Relaxed structures: CaTi2O4

In CaTi2O4, one Ti atom in 12 was replaced by Al, Ga or Se. All runs used one cell of 42 atoms, in which the atoms and the lattice relaxed.

CaTi2O4 (Cmcm), relaxed in GAM (VASP):
{"group": "Cmcm", "cell": {"a": 3.114, "b": 9.847, "c": 10.156}, "sites": [["Ca", "4c", 0, 0.1208, 0.25], ["O", "4a", 0, 0, 0], ["O", "4c", 0, 0.4397, 0.25], ["O", "8f", 0, 0.2674, 0.6057], ["Ti", "8f", 0, 0.3765, 0.0644]]}

CaTi2O4 (Cmcm), relaxed in r2SCAN+SOC (our DFT code):
{"group": "Cmcm", "cell": {"a": 3.072, "b": 9.703, "c": 10.034}, "sites": [["Ca", "4c", 0, 0.1209, 0.25], ["O", "4a", 0, 0, 0], ["O", "4c", 0, 0.4392, 0.25], ["O", "8f", 0, 0.267, 0.6065], ["Ti", "8f", 0, 0.3764, 0.064]]}

Al substituting for Ti in CaTi2O4 (Cmcm), 1 in 12, relaxed in r2SCAN (our DFT code):
42
Lattice="4.6053 4.8352 -0.0111 -4.6053 4.8352 -0.0111 0 -0.0229 9.98" pbc="T T T"
O -4.458 4.791 0.041
O -1.683 4.791 0.041
Ti -0.027 3.688 0.619
Ti 3.097 3.688 0.619
Al -3.07 3.462 0.678
O 1.535 2.29 1.042
O 0.047 7.114 1.049
O -1.582 2.279 1.06
O -3.07 4.199 2.42
Ca -1.55 5.996 2.442
Ca 0.015 1.161 2.453
O -0.007 4.253 2.477
O 3.078 4.253 2.477
Ca 1.535 5.966 2.503
O -1.53 2.239 3.912
O 1.535 2.248 3.906
O -0.005 7.074 3.901
Ti -3.07 3.619 4.297
Ti -0.007 3.631 4.347
Ti 3.078 3.631 4.347
O -4.59 4.826 4.957
O -1.55 4.826 4.957
O 1.535 4.823 4.985
Ti -3.07 6.024 5.6
Ti -0.014 6.016 5.608
Ti 3.084 6.016 5.608
O -1.538 7.407 6.041
O 1.535 7.404 6.022
O 0.003 2.572 6.052
Ca -1.556 3.623 7.51
Ca 1.535 3.697 7.467
O -3.07 5.424 7.477
O -0.027 5.415 7.487
O 3.097 5.415 7.487
Ca 0.021 8.458 7.499
O 0.019 2.581 8.907
O -1.554 7.416 8.896
O 1.535 7.409 8.971
Ti -0.058 5.99 9.349
Ti 3.128 5.99 9.349
Ti -3.07 6.082 9.307
O 1.535 4.823 9.957

Al substituting for Ti in CaTi2O4 (Cmcm), 1 in 12, relaxed in PBEsol (our DFT code):
42
Lattice="4.5314 4.8386 -0.0109 -4.5314 4.8386 -0.0109 0 -0.0226 9.9711" pbc="T T T"
O -4.418 4.792 0.047
O -1.624 4.792 0.047
Ti 0.004 3.663 0.63
Ti 3.017 3.663 0.63
Al -3.021 3.475 0.687
O -1.543 2.283 1.066
O 1.51 2.276 1.055
O 0.033 7.122 1.055
O -3.021 4.207 2.421
Ca -1.519 5.979 2.444
Ca 0.008 1.14 2.455
O 0.004 4.238 2.477
O 3.017 4.238 2.477
Ca 1.51 5.968 2.5
O -1.508 2.242 3.899
O 1.51 2.239 3.891
O -0.003 7.08 3.888
Ti -3.021 3.621 4.292
Ti 0.001 3.62 4.333
Ti 3.02 3.62 4.333
O -4.526 4.829 4.949
O -1.515 4.829 4.949
O 1.51 4.827 4.981
Ti -3.021 6.03 5.6
Ti -0.009 6.032 5.612
Ti 3.03 6.032 5.612
O -1.513 7.414 6.044
O 1.51 7.421 6.028
O 0.003 2.575 6.055
Ca -1.523 3.647 7.498
Ca 1.51 3.702 7.463
O -3.021 5.427 7.467
O -0.018 5.439 7.479
O 3.039 5.439 7.479
Ca 0.013 8.485 7.487
O 0.014 2.582 8.889
O -1.524 7.421 8.878
O 1.51 7.427 8.958
Ti -0.052 6.014 9.326
Ti 3.073 6.014 9.326
Ti -3.021 6.068 9.286
O 1.51 4.84 9.953

Al substituting for Ti in CaTi2O4 (Cmcm), 1 in 12, relaxed in GAM (VASP):
42
Lattice="4.6618 4.9132 -0.0161 -4.6618 4.9132 -0.0161 0 -0.0333 10.1033" pbc="T T T"
O -4.53 4.877 0.038
O -1.686 4.877 0.038
Ti -0.02 3.745 0.628
Ti 3.127 3.745 0.628
Al -3.108 3.498 0.699
O 1.554 2.32 1.048
O 0.057 7.23 1.049
O -1.611 2.317 1.065
O -3.108 4.268 2.44
Ca 0.013 1.169 2.476
O -0.005 4.32 2.503
O 3.113 4.32 2.503
Ca -1.567 6.082 2.46
Ca 1.554 6.05 2.537
O -0.003 7.182 3.949
O -1.551 2.268 3.965
O 1.554 2.269 3.958
Ti -3.108 3.678 4.341
Ti -0.006 3.681 4.393
Ti 3.114 3.681 4.393
O -4.651 4.898 5.013
O -1.564 4.898 5.013
O 1.554 4.895 5.039
Ti -3.108 6.109 5.664
Ti -0.009 6.111 5.675
Ti 3.117 6.111 5.675
O 0.001 2.611 6.115
O -1.555 7.524 6.099
O 1.554 7.527 6.085
Ca -1.572 3.687 7.598
Ca 1.554 3.74 7.559
O -3.108 5.499 7.562
O -0.017 5.493 7.575
O 3.125 5.493 7.575
Ca 0.018 8.6 7.582
O 0.013 2.612 9.025
O -1.567 7.525 9.009
O 1.554 7.542 9.081
Ti -0.051 6.086 9.447
Ti 3.158 6.086 9.447
Ti -3.108 6.159 9.414
O 1.554 4.89 10.078

Al substituting for Ti in CaTi2O4 (Cmcm), 1 in 12, relaxed in r2SCAN+SOC (our DFT code):
42
Lattice="4.6045 4.8368 -0.0111 -4.6045 4.8368 -0.0111 0 -0.0229 9.9817" pbc="T T T"
O -4.457 4.792 0.041
O -1.682 4.792 0.041
Ti -0.026 3.688 0.619
Ti 3.095 3.688 0.619
Al -3.07 3.464 0.679
O 1.535 2.29 1.043
O 0.047 7.117 1.049
O -1.582 2.281 1.06
O -3.07 4.2 2.421
Ca -1.55 5.997 2.443
Ca 0.015 1.16 2.454
O -0.007 4.254 2.478
O 3.076 4.254 2.478
Ca 1.535 5.969 2.503
O -1.53 2.239 3.913
O 1.535 2.248 3.907
O -0.005 7.076 3.902
Ti -3.07 3.62 4.297
Ti -0.006 3.632 4.347
Ti 3.076 3.632 4.347
O -4.589 4.828 4.957
O -1.55 4.828 4.957
O 1.535 4.825 4.986
Ti -3.07 6.027 5.602
Ti -0.013 6.018 5.609
Ti 3.083 6.018 5.609
O -1.538 7.41 6.041
O 1.535 7.407 6.023
O 0.004 2.573 6.053
Ca -1.555 3.625 7.511
Ca 1.535 3.699 7.469
O -3.07 5.425 7.477
O -0.026 5.417 7.489
O 3.096 5.417 7.489
Ca 0.021 8.462 7.5
O 0.019 2.582 8.908
O -1.553 7.419 8.897
O 1.535 7.412 8.973
Ti -3.07 6.084 9.308
Ti -0.057 5.993 9.351
Ti 3.127 5.993 9.351
O 1.535 4.824 9.959

Al substituting for Ti in CaTi2O4 (Cmcm), 1 in 12, relaxed in HSE06 (our DFT code):
42
Lattice="4.6648 4.7809 -0.0197 -4.6648 4.7809 -0.0197 0 -0.0406 9.9407" pbc="T T T"
O -4.497 4.761 0.018
O -1.723 4.761 0.018
Ti -0.043 3.673 0.587
Ti 3.153 3.673 0.587
Al -3.11 3.421 0.652
O -1.604 2.266 1.032
O 1.555 2.283 1.012
O 0.049 7.047 1.012
Ca 0.017 1.18 2.42
O -3.11 4.145 2.413
Ca -1.572 5.961 2.4
O -0.017 4.212 2.473
O 3.127 4.212 2.473
Ca 1.555 5.916 2.47
O -1.542 2.204 3.891
O 1.555 2.218 3.884
O -0.013 6.985 3.872
Ti -3.11 3.621 4.28
Ti -0.014 3.624 4.335
Ti 3.124 3.624 4.335
O -1.575 4.681 5.099
O 1.555 4.697 5.077
O 0.021 9.462 5.079
Ti -3.11 5.944 5.522
Ti -0.012 5.937 5.54
Ti 3.122 5.937 5.54
O 0.009 2.519 5.983
O -1.564 7.3 5.963
O 1.555 7.288 5.95
Ca -1.579 3.556 7.445
Ca 1.555 3.646 7.395
O -0.03 5.322 7.449
O 3.14 5.322 7.449
Ca 0.024 8.337 7.425
O -3.11 5.348 7.463
O -1.596 7.303 8.848
O 0.041 2.522 8.868
O 1.555 7.299 8.913
Ti -0.048 5.888 9.3
Ti 3.158 5.888 9.3
Ti -3.11 6.017 9.251
O 1.555 4.746 9.912

Ga substituting for Ti in CaTi2O4 (Cmcm), 1 in 12, relaxed in r2SCAN (our DFT code):
42
Lattice="4.6204 4.8488 -0.0116 -4.6204 4.8488 -0.0116 0 -0.024 9.9931" pbc="T T T"
O -4.509 4.831 0.023
O -1.652 4.831 0.023
Ti -0.013 3.694 0.615
Ti 3.094 3.694 0.615
Ga -3.08 3.466 0.709
O 1.54 2.298 1.039
O -1.535 2.248 1.066
O -0.005 7.096 1.054
Ca 0.016 1.168 2.468
O -3.08 4.249 2.472
O -0.009 4.265 2.476
O 3.09 4.265 2.476
Ca -1.556 6.017 2.457
Ca 1.54 5.974 2.511
O -1.541 2.249 3.921
O 1.54 2.259 3.917
O 0 7.098 3.909
Ti -3.08 3.625 4.336
Ti -0.008 3.643 4.354
Ti 3.089 3.643 4.354
O -4.607 4.84 4.971
O -1.554 4.84 4.971
O 1.54 4.839 4.983
Ti -3.08 6.04 5.608
Ti -0.016 6.028 5.608
Ti 3.096 6.028 5.608
O -1.542 7.426 6.044
O 1.54 7.419 6.038
O 0.002 2.577 6.055
Ca -1.558 3.638 7.514
Ca 1.54 3.703 7.464
O -3.08 5.439 7.486
O -0.024 5.425 7.49
O 3.104 5.425 7.49
Ca 0.018 8.487 7.502
O 0.021 2.59 8.912
O -1.561 7.439 8.9
O 1.54 7.407 8.953
Ti -0.058 6.001 9.344
Ti 3.138 6.001 9.344
Ti -3.08 6.103 9.313
O 1.54 4.848 9.976

Ga substituting for Ti in CaTi2O4 (Cmcm), 1 in 12, relaxed in PBEsol (our DFT code):
42
Lattice="4.5433 4.8556 -0.0113 -4.5433 4.8556 -0.0113 0 -0.0234 9.986" pbc="T T T"
O -4.472 4.835 0.028
O -1.585 4.835 0.028
Ti 0.023 3.671 0.627
Ti 3.006 3.671 0.627
Ga -3.029 3.482 0.722
O -1.494 2.254 1.071
O 1.514 2.279 1.056
O -0.02 7.11 1.06
Ca 0.007 1.149 2.473
O -3.029 4.265 2.479
O 0.003 4.253 2.477
O 3.026 4.253 2.477
Ca -1.522 6.004 2.462
Ca 1.514 5.98 2.51
O -1.516 2.255 3.909
O 1.514 2.252 3.905
O 0.002 7.111 3.897
Ti -3.029 3.629 4.333
Ti 0.001 3.637 4.34
Ti 3.028 3.637 4.34
O -4.541 4.845 4.966
O -1.517 4.845 4.966
O 1.514 4.847 4.981
Ti -3.029 6.049 5.61
Ti -0.009 6.051 5.615
Ti 3.037 6.051 5.615
O -1.516 7.438 6.047
O 1.514 7.442 6.048
O 0.002 2.582 6.059
Ca -1.524 3.667 7.503
Ca 1.514 3.708 7.461
O -3.029 5.446 7.477
O -0.015 5.453 7.48
O 3.044 5.453 7.48
Ca 0.009 8.523 7.491
O 0.015 2.591 8.895
O -1.53 7.446 8.884
O 1.514 7.434 8.941
Ti -0.05 6.033 9.32
Ti 3.078 6.033 9.32
Ti -3.029 6.091 9.294
O 1.514 4.868 9.967

Ga substituting for Ti in CaTi2O4 (Cmcm), 1 in 12, relaxed in GAM (VASP):
42
Lattice="4.6778 4.9315 -0.0139 -4.6778 4.9315 -0.0139 0 -0.0288 10.1276" pbc="T T T"
O -4.59 4.922 0.017
O -1.648 4.922 0.017
Ti 0.001 3.75 0.628
Ti 3.118 3.75 0.628
Ga -3.119 3.526 0.73
O 1.559 2.33 1.047
O -1.55 2.281 1.072
O -0.009 7.212 1.058
Ca 0.011 1.183 2.5
O -3.119 4.343 2.521
O -0.005 4.336 2.507
O 3.124 4.336 2.507
Ca -1.57 6.114 2.486
Ca 1.559 6.064 2.552
O -1.563 2.283 3.982
O 1.559 2.287 3.977
O 0.003 7.215 3.968
Ti -3.119 3.69 4.396
Ti -0.005 3.7 4.407
Ti 3.124 3.7 4.407
O -4.67 4.919 5.042
O -1.567 4.919 5.042
O 1.559 4.919 5.048
Ti -3.119 6.134 5.682
Ti -0.011 6.133 5.685
Ti 3.13 6.133 5.685
O 0 2.623 6.126
O -1.559 7.554 6.112
O 1.559 7.554 6.113
Ca -1.574 3.708 7.611
Ca 1.559 3.757 7.561
O -3.119 5.522 7.582
O -0.018 5.511 7.587
O 3.136 5.511 7.587
Ca 0.014 8.64 7.597
O 0.018 2.629 9.038
O -1.578 7.56 9.024
O 1.559 7.534 9.065
Ti -3.119 6.198 9.425
Ti -0.049 6.105 9.453
Ti 3.167 6.105 9.453
O 1.559 4.924 10.105

Ga substituting for Ti in CaTi2O4 (Cmcm), 1 in 12, relaxed in r2SCAN+SOC (our DFT code):
42
Lattice="4.6192 4.851 -0.0115 -4.6192 4.851 -0.0115 0 -0.0239 9.995" pbc="T T T"
O -4.51 4.833 0.023
O -1.649 4.833 0.023
Ti -0.012 3.695 0.616
Ti 3.092 3.695 0.616
Ga -3.079 3.47 0.709
O 1.54 2.297 1.04
O -1.535 2.25 1.067
O -0.005 7.101 1.055
Ca 0.015 1.168 2.469
O -3.079 4.251 2.473
O -0.009 4.266 2.478
O 3.088 4.266 2.478
Ca -1.555 6.019 2.458
Ca 1.54 5.977 2.51
O -1.541 2.25 3.922
O 1.54 2.259 3.918
O 0.001 7.101 3.91
Ti -3.079 3.626 4.336
Ti -0.007 3.645 4.354
Ti 3.086 3.645 4.354
O -4.605 4.842 4.971
O -1.553 4.842 4.971
O 1.54 4.841 4.984
Ti -3.079 6.043 5.61
Ti -0.014 6.032 5.61
Ti 3.093 6.032 5.61
O -1.542 7.43 6.045
O 1.54 7.424 6.04
O 0.002 2.579 6.056
Ca -1.557 3.641 7.515
Ca 1.54 3.704 7.466
O -3.079 5.441 7.486
O -0.023 5.428 7.491
O 3.103 5.428 7.491
Ca 0.017 8.492 7.504
O 0.021 2.592 8.914
O -1.56 7.443 8.902
O 1.54 7.411 8.955
Ti -0.056 6.005 9.346
Ti 3.136 6.005 9.346
Ti -3.079 6.105 9.314
O 1.54 4.85 9.978
